Li3NbO4 (Pmn21)

The starting structure is a calculated one from the Open Quantum Materials Database.

How was it computed?
The geometry is from HSE06 (our DFT code, 420 eV cutoff) under symmetry constraints. Values from r2SCAN (our DFT code) and the machine-learned potential SevenNet-0 follow a separate relaxation.

Computing times, on virtual CPUs of a shared AMD EPYC server
Method | k-points | One run
HSE06 (our DFT code) | 4×5×6 | 2.2 min on 2 CPUs
HSE06 (VASP) | 3×3×4 | not given
r2SCAN (our DFT code) | 4×5×6 | 67 s on 1 CPU
r2SCAN+D3(BJ)-ATM (our DFT code) | 4×5×6 | 48 s on 1 CPU
mBEEF (VASP) | 4×5×6 | not given
HISS (our DFT code) | 2×3×3 | 48 s on 1 CPU
SevenNet-0 | n/a | under 1 s on 1 CPU
One run is the wall time to compute the 16-atom cell from scratch, at fixed geometry with those k-points, plus any analysis of its bands, orbitals and charges, which differs between methods. Semilocal runs correct the energies, forces and stresses of HSE06 (VASP) for a coarse k-mesh, and a single run's time leaves them out.

What does the calculation predict?
Property | HSE06 | r2SCAN | SevenNet-0
Band gap (eV) | 7.12 | 5.79 | n/a
Formation energy (eV/atom) | −2.500 | −2.608 | −2.402
Volume per atom (Å³) | 11.23 | 11.15 | 11.87
Bulk modulus (GPa) | n/a | n/a | 57
Harmonic-mean electron mass (m_e) | n/a | 4.070 | n/a
Shear modulus (GPa) | n/a | n/a | 28

In HSE06 the gap is indirect; the conduction edge is mainly Nb d and O p. mBEEF in the program VASP disagrees on the harmonic-mean electron mass, giving 5.600 m_e.

What is known of its stability?
At 0 K, PBEsol in our DFT code finds no imaginary vibration at the zone centre.

Where are the atoms?
The crystal is orthorhombic (Pmn21). Its primitive cell in POSCAR format:
Li3NbO4
1.0
6.4938 0 0
0 5.5967 0
0 0 4.9422
Li O Nb
6 8 2
Direct
0 0.8154 0.9995
0.5 0.1846 0.4995
0.2464 0.6611 0.501
0.2536 0.3389 0.001
0.7536 0.6611 0.501
0.7464 0.3389 0.001
0 0.8491 0.6031
0.5 0.1509 0.1031
0 0.1666 0.1213
0.5 0.8334 0.6213
0.2341 0.3235 0.604
0.2659 0.6765 0.104
0.7659 0.3235 0.604
0.7341 0.6765 0.104
0 0.1641 0.4946
0.5 0.8359 0.9946